Relaxed structures: Y5Ge3

In Y5Ge3, one Ge atom in 12 (9-fold site) was replaced by Zn, As or In. All runs used one cell of 32 atoms, in which the atoms and the lattice relaxed.

Y5Ge3 (Fmmm), relaxed in r2SCAN+rVV10:
{"group": "Fmmm", "cell": {"a": 10.963, "b": 10.97, "c": 13.25}, "sites": [["Ge", "8f", 0.25, 0.25, 0.25], ["Ge", "8g", 0.1438, 0, 0], ["Ge", "8h", 0, 0.144, 0.5], ["Y", "8e", 0.25, 0.25, 0], ["Y", "16m", 0, 0.16, 0.1448], ["Y", "16n", 0.1598, 0, 0.3553]]}

Y5Ge3 (Fmmm), relaxed in HSE06:
{"group": "Fmmm", "cell": {"a": 11.018, "b": 11.025, "c": 13.296}, "sites": [["Ge", "8f", 0.25, 0.25, 0.25], ["Ge", "8g", 0.1453, 0, 0], ["Ge", "8h", 0, 0.1455, 0.5], ["Y", "8e", 0.25, 0.25, 0], ["Y", "16m", 0, 0.1586, 0.1441], ["Y", "16n", 0.1584, 0, 0.356]]}

Y5Ge3 (Fmmm), relaxed in HSE12s:
{"group": "Fmmm", "cell": {"a": 11.018, "b": 11.026, "c": 13.33}, "sites": [["Ge", "8f", 0.25, 0.25, 0.25], ["Ge", "8g", 0.1448, 0, 0], ["Ge", "8h", 0, 0.145, 0.5], ["Y", "8e", 0.25, 0.25, 0], ["Y", "16m", 0, 0.1588, 0.1441], ["Y", "16n", 0.1588, 0, 0.356]]}

Zn substituting for Ge (9-fold site) in Y5Ge3 (Fmmm), 1 in 12, relaxed in r2SCAN:
{"group": "Amm2", "cell": {"a": 11.092, "b": 13.294, "c": 10.928}, "sites": [["Ge", "2a", 0, 0, 0.1057], ["Ge", "2a", 0, 0, 0.394], ["Ge", "2b", 0.5, 0, 0.8837], ["Ge", "4c", 0.1452, 0, 0.7495], ["Ge", "4c", 0.3544, 0, 0.25], ["Ge", "8f", 0.2473, 0.2489, 0.9995], ["Y", "4c", 0.2485, 0, 0.5003], ["Y", "4c", 0.2496, 0, 0.0003], ["Y", "4d", 0, 0.143, 0.9088], ["Y", "4d", 0, 0.1449, 0.5894], ["Y", "4e", 0.5, 0.141, 0.4132], ["Y", "4e", 0.5, 0.1442, 0.0878], ["Y", "8f", 0.1586, 0.1442, 0.2501], ["Y", "8f", 0.3392, 0.1479, 0.7505], ["Zn", "2b", 0.5, 0, 0.6177]]}

Zn substituting for Ge (9-fold site) in Y5Ge3 (Fmmm), 1 in 12, relaxed in PBEsol:
{"group": "Amm2", "cell": {"a": 10.847, "b": 13.265, "c": 10.738}, "sites": [["Ge", "2a", 0, 0, 0.113], ["Ge", "2a", 0, 0, 0.3869], ["Ge", "2b", 0.5, 0, 0.8801], ["Ge", "4c", 0.1376, 0, 0.7494], ["Ge", "4c", 0.3609, 0, 0.2495], ["Ge", "8f", 0.2481, 0.2492, 0.9996], ["Y", "4c", 0.249, 0, 0.4999], ["Y", "4c", 0.25, 0, 0.0003], ["Y", "4d", 0, 0.1442, 0.9138], ["Y", "4d", 0, 0.1461, 0.585], ["Y", "4e", 0.5, 0.143, 0.4151], ["Y", "4e", 0.5, 0.1457, 0.0841], ["Y", "8f", 0.1628, 0.1458, 0.2505], ["Y", "8f", 0.3357, 0.1479, 0.7507], ["Zn", "2b", 0.5, 0, 0.6222]]}

Zn substituting for Ge (9-fold site) in Y5Ge3 (Fmmm), 1 in 12, relaxed in r2SCAN+rVV10:
{"group": "Amm2", "cell": {"a": 11.052, "b": 13.231, "c": 10.892}, "sites": [["Ge", "2a", 0, 0, 0.1064], ["Ge", "2a", 0, 0, 0.3933], ["Ge", "2b", 0.5, 0, 0.8833], ["Ge", "4c", 0.1445, 0, 0.7495], ["Ge", "4c", 0.3551, 0, 0.25], ["Ge", "8f", 0.2475, 0.249, 0.9995], ["Y", "4c", 0.2486, 0, 0.5002], ["Y", "4c", 0.2496, 0, 0.0003], ["Y", "4d", 0, 0.1433, 0.9093], ["Y", "4d", 0, 0.1453, 0.5889], ["Y", "4e", 0.5, 0.1414, 0.4137], ["Y", "4e", 0.5, 0.1444, 0.0874], ["Y", "8f", 0.159, 0.1445, 0.2502], ["Y", "8f", 0.339, 0.1481, 0.7504], ["Zn", "2b", 0.5, 0, 0.618]]}

Zn substituting for Ge (9-fold site) in Y5Ge3 (Fmmm), 1 in 12, relaxed in HSE06:
{"group": "Amm2", "cell": {"a": 11.107, "b": 13.3, "c": 10.943}, "sites": [["Ge", "2a", 0, 0, 0.1055], ["Ge", "2a", 0, 0, 0.394], ["Ge", "2b", 0.5, 0, 0.8854], ["Ge", "4c", 0.1459, 0, 0.7496], ["Ge", "4c", 0.3541, 0, 0.2501], ["Ge", "8f", 0.2465, 0.2488, 0.9994], ["Y", "4c", 0.2479, 0, 0.5], ["Y", "4c", 0.2494, 0, 0.0003], ["Y", "4d", 0, 0.1425, 0.9081], ["Y", "4d", 0, 0.1445, 0.5902], ["Y", "4e", 0.5, 0.1411, 0.4124], ["Y", "4e", 0.5, 0.1441, 0.0889], ["Y", "8f", 0.1581, 0.144, 0.2497], ["Y", "8f", 0.34, 0.1477, 0.7508], ["Zn", "2b", 0.5, 0, 0.6163]]}

As substituting for Ge (9-fold site) in Y5Ge3 (Fmmm), 1 in 12, relaxed in r2SCAN:
{"group": "Amm2", "cell": {"a": 10.992, "b": 13.278, "c": 11.029}, "sites": [["As", "2b", 0.5, 0, 0.6004], ["Ge", "2a", 0, 0, 0.1056], ["Ge", "2a", 0, 0, 0.3946], ["Ge", "2b", 0.5, 0, 0.8995], ["Ge", "4c", 0.1452, 0, 0.7498], ["Ge", "4c", 0.3554, 0, 0.2506], ["Ge", "8f", 0.2513, 0.2493, 0.5], ["Y", "4c", 0.2491, 0, 0.4992], ["Y", "4c", 0.25, 0, 0], ["Y", "4d", 0, 0.1442, 0.5907], ["Y", "4d", 0, 0.1442, 0.9091], ["Y", "4e", 0.5, 0.1449, 0.0926], ["Y", "4e", 0.5, 0.1462, 0.4079], ["Y", "8f", 0.1599, 0.145, 0.2501], ["Y", "8f", 0.3424, 0.143, 0.7498]]}

As substituting for Ge (9-fold site) in Y5Ge3 (Fmmm), 1 in 12, relaxed in PBEsol:
{"group": "Amm2", "cell": {"a": 10.758, "b": 13.273, "c": 10.795}, "sites": [["As", "2b", 0.5, 0, 0.6049], ["Ge", "2a", 0, 0, 0.1146], ["Ge", "2a", 0, 0, 0.3859], ["Ge", "2b", 0.5, 0, 0.8951], ["Ge", "4c", 0.1373, 0, 0.7496], ["Ge", "4c", 0.3627, 0, 0.2506], ["Ge", "8f", 0.2506, 0.2498, 0.4999], ["Y", "4c", 0.2498, 0, 0], ["Y", "4c", 0.2499, 0, 0.4995], ["Y", "4d", 0, 0.1451, 0.9142], ["Y", "4d", 0, 0.1453, 0.5849], ["Y", "4e", 0.5, 0.1465, 0.089], ["Y", "4e", 0.5, 0.1476, 0.4122], ["Y", "8f", 0.1647, 0.1469, 0.2503], ["Y", "8f", 0.3386, 0.143, 0.7497]]}

As substituting for Ge (9-fold site) in Y5Ge3 (Fmmm), 1 in 12, relaxed in r2SCAN+rVV10:
{"group": "Amm2", "cell": {"a": 10.953, "b": 13.217, "c": 10.992}, "sites": [["As", "2b", 0.5, 0, 0.6008], ["Ge", "2a", 0, 0, 0.1065], ["Ge", "2a", 0, 0, 0.3938], ["Ge", "2b", 0.5, 0, 0.8992], ["Ge", "4c", 0.1443, 0, 0.7498], ["Ge", "4c", 0.3562, 0, 0.2507], ["Ge", "8f", 0.2512, 0.2494, 0.5], ["Y", "4c", 0.2492, 0, 0.4992], ["Y", "4c", 0.2499, 0, 0], ["Y", "4d", 0, 0.1445, 0.9096], ["Y", "4d", 0, 0.1445, 0.5902], ["Y", "4e", 0.5, 0.1453, 0.0924], ["Y", "4e", 0.5, 0.1467, 0.4083], ["Y", "8f", 0.1604, 0.1455, 0.2501], ["Y", "8f", 0.3422, 0.1431, 0.7498]]}

As substituting for Ge (9-fold site) in Y5Ge3 (Fmmm), 1 in 12, relaxed in HSE06:
{"group": "Amm2", "cell": {"a": 11.015, "b": 13.25, "c": 11.044}, "sites": [["As", "2b", 0.5, 0, 0.6006], ["Ge", "2a", 0, 0, 0.1048], ["Ge", "2a", 0, 0, 0.3952], ["Ge", "2b", 0.5, 0, 0.8996], ["Ge", "4c", 0.1459, 0, 0.7498], ["Ge", "4c", 0.3547, 0, 0.2506], ["Ge", "8f", 0.2516, 0.2492, 0.5], ["Y", "4c", 0.249, 0, 0.4992], ["Y", "4c", 0.25, 0, 0], ["Y", "4d", 0, 0.1438, 0.592], ["Y", "4d", 0, 0.144, 0.9081], ["Y", "4e", 0.5, 0.1447, 0.0934], ["Y", "4e", 0.5, 0.1456, 0.407], ["Y", "8f", 0.1589, 0.1447, 0.2501], ["Y", "8f", 0.3433, 0.1428, 0.7498]]}

In substituting for Ge (9-fold site) in Y5Ge3 (Fmmm), 1 in 12, relaxed in r2SCAN:
{"group": "Amm2", "cell": {"a": 11.094, "b": 13.325, "c": 11.028}, "sites": [["Ge", "2a", 0, 0, 0.1021], ["Ge", "2a", 0, 0, 0.396], ["Ge", "2b", 0.5, 0, 0.8878], ["Ge", "4c", 0.1448, 0, 0.7499], ["Ge", "4c", 0.3542, 0, 0.2489], ["Ge", "8f", 0.2475, 0.2496, 0.0002], ["In", "2b", 0.5, 0, 0.6175], ["Y", "4c", 0.246, 0, 0.4989], ["Y", "4c", 0.2499, 0, 0.0001], ["Y", "4d", 0, 0.1447, 0.9083], ["Y", "4d", 0, 0.1447, 0.5922], ["Y", "4e", 0.5, 0.1436, 0.4049], ["Y", "4e", 0.5, 0.145, 0.0882], ["Y", "8f", 0.1577, 0.1421, 0.2481], ["Y", "8f", 0.3338, 0.1501, 0.7551]]}

In substituting for Ge (9-fold site) in Y5Ge3 (Fmmm), 1 in 12, relaxed in PBEsol:
{"group": "Amm2", "cell": {"a": 10.854, "b": 13.297, "c": 10.83}, "sites": [["Ge", "2a", 0, 0, 0.1092], ["Ge", "2a", 0, 0, 0.3886], ["Ge", "2b", 0.5, 0, 0.8852], ["Ge", "4c", 0.1371, 0, 0.75], ["Ge", "4c", 0.3615, 0, 0.2487], ["Ge", "8f", 0.248, 0.2497, 0.5005], ["In", "2b", 0.5, 0, 0.62], ["Y", "4c", 0.2457, 0, 0.4981], ["Y", "4c", 0.25, 0, 0.0003], ["Y", "4d", 0, 0.1459, 0.588], ["Y", "4d", 0, 0.1459, 0.9129], ["Y", "4e", 0.5, 0.1464, 0.4068], ["Y", "4e", 0.5, 0.1472, 0.0856], ["Y", "8f", 0.1626, 0.1437, 0.2485], ["Y", "8f", 0.33, 0.1495, 0.7551]]}

In substituting for Ge (9-fold site) in Y5Ge3 (Fmmm), 1 in 12, relaxed in r2SCAN+rVV10:
{"group": "Amm2", "cell": {"a": 11.058, "b": 13.257, "c": 10.991}, "sites": [["Ge", "2a", 0, 0, 0.1027], ["Ge", "2a", 0, 0, 0.3953], ["Ge", "2b", 0.5, 0, 0.8874], ["Ge", "4c", 0.1442, 0, 0.7499], ["Ge", "4c", 0.3549, 0, 0.2489], ["Ge", "8f", 0.2477, 0.2498, 0.0002], ["In", "2b", 0.5, 0, 0.6179], ["Y", "4c", 0.246, 0, 0.4988], ["Y", "4c", 0.25, 0, 0.0001], ["Y", "4d", 0, 0.145, 0.5918], ["Y", "4d", 0, 0.145, 0.9086], ["Y", "4e", 0.5, 0.144, 0.4052], ["Y", "4e", 0.5, 0.1454, 0.0881], ["Y", "8f", 0.1581, 0.1425, 0.2482], ["Y", "8f", 0.3335, 0.1503, 0.755]]}

In substituting for Ge (9-fold site) in Y5Ge3 (Fmmm), 1 in 12, relaxed in HSE06:
{"group": "Amm2", "cell": {"a": 11.099, "b": 13.332, "c": 11.039}, "sites": [["Ge", "2a", 0, 0, 0.1023], ["Ge", "2a", 0, 0, 0.3961], ["Ge", "2b", 0.5, 0, 0.8891], ["Ge", "4c", 0.1454, 0, 0.7499], ["Ge", "4c", 0.3541, 0, 0.249], ["Ge", "8f", 0.2472, 0.2495, 0.0001], ["In", "2b", 0.5, 0, 0.6158], ["Y", "4c", 0.246, 0, 0.4991], ["Y", "4c", 0.2498, 0, 0.0001], ["Y", "4d", 0, 0.1441, 0.9076], ["Y", "4d", 0, 0.1444, 0.5928], ["Y", "4e", 0.5, 0.1436, 0.4044], ["Y", "4e", 0.5, 0.1448, 0.0889], ["Y", "8f", 0.1573, 0.1419, 0.2482], ["Y", "8f", 0.3352, 0.1495, 0.755]]}

In substituting for Ge (9-fold site) in Y5Ge3 (Fmmm), 1 in 12, relaxed in HSE12s:
{"group": "Amm2", "cell": {"a": 11.104, "b": 13.361, "c": 11.041}, "sites": [["Ge", "2a", 0, 0, 0.1024], ["Ge", "2a", 0, 0, 0.396], ["Ge", "2b", 0.5, 0, 0.8884], ["Ge", "4c", 0.1449, 0, 0.7499], ["Ge", "4c", 0.3544, 0, 0.249], ["Ge", "8f", 0.2472, 0.2495, 0.0001], ["In", "2b", 0.5, 0, 0.6165], ["Y", "4c", 0.246, 0, 0.4991], ["Y", "4c", 0.2498, 0, 0], ["Y", "4d", 0, 0.1441, 0.9078], ["Y", "4d", 0, 0.1444, 0.5926], ["Y", "4e", 0.5, 0.1436, 0.4047], ["Y", "4e", 0.5, 0.1446, 0.0887], ["Y", "8f", 0.1574, 0.1418, 0.2483], ["Y", "8f", 0.3349, 0.1495, 0.7549]]}
